Relaxed structures: HfWFe2

Films of HfWFe2 with (110) faces were cut to different thicknesses. Each has the bulk's composition, and bare surfaces. Indices refer to the conventional cell of the ordered crystal (P4/mmm). The in-plane lattice was held at the bulk's, and all atoms relaxed.

The (110) surface of HfWFe2 (P4/mmm), 4.2 Å film, relaxed in PBEsol (Quantum ESPRESSO) (doubtful):
8
Lattice="6.2284 0 0 0 4.245 0 0 0 15.1243" pbc="T T F"
Hf 3.114 0 6.396
W 0 0 6.548
Fe 1.408 2.123 6.736
Fe 4.821 2.123 6.736
Fe 1.408 0 8.388
Fe 4.821 0 8.388
W 0 2.123 8.576
Hf 3.114 2.123 8.728

The (110) surface of HfWFe2 (P4/mmm), 6.4 Å film, spin-polarized, relaxed in PBEsol (Quantum ESPRESSO):
12
Lattice="6.2284 0 0 0 4.245 0 0 0 17.2487" pbc="T T F"
Hf 3.114 0 6.304
W 0 0 6.559
Fe 1.405 2.123 6.691
Fe 4.823 2.123 6.691
Fe 1.407 0 8.624
Fe 4.822 0 8.624
W 0 2.123 8.624
Hf 3.114 2.123 8.624
Fe 1.405 2.123 10.558
Fe 4.823 2.123 10.558
W 0 0 10.69
Hf 3.114 0 10.945

The (110) surface of HfWFe2 (P4/mmm), 8.5 Å film, spin-polarized, relaxed in PBEsol (Quantum ESPRESSO) (doubtful):
16
Lattice="6.2284 0 0 0 4.245 0 0 0 19.373" pbc="T T F"
Hf 3.114 0 6.293
W 0 0 6.552
Fe 1.394 2.123 6.702
Fe 4.834 2.123 6.702
Fe 1.408 0 8.588
Fe 4.82 0 8.588
W 0 2.123 8.633
Hf 3.114 2.123 8.579
W 0 0 10.74
Hf 3.114 0 10.794
Fe 1.408 2.123 10.785
Fe 4.82 2.123 10.785
Fe 1.394 0 12.671
Fe 4.834 0 12.671
W 0 2.123 12.821
Hf 3.114 2.123 13.08
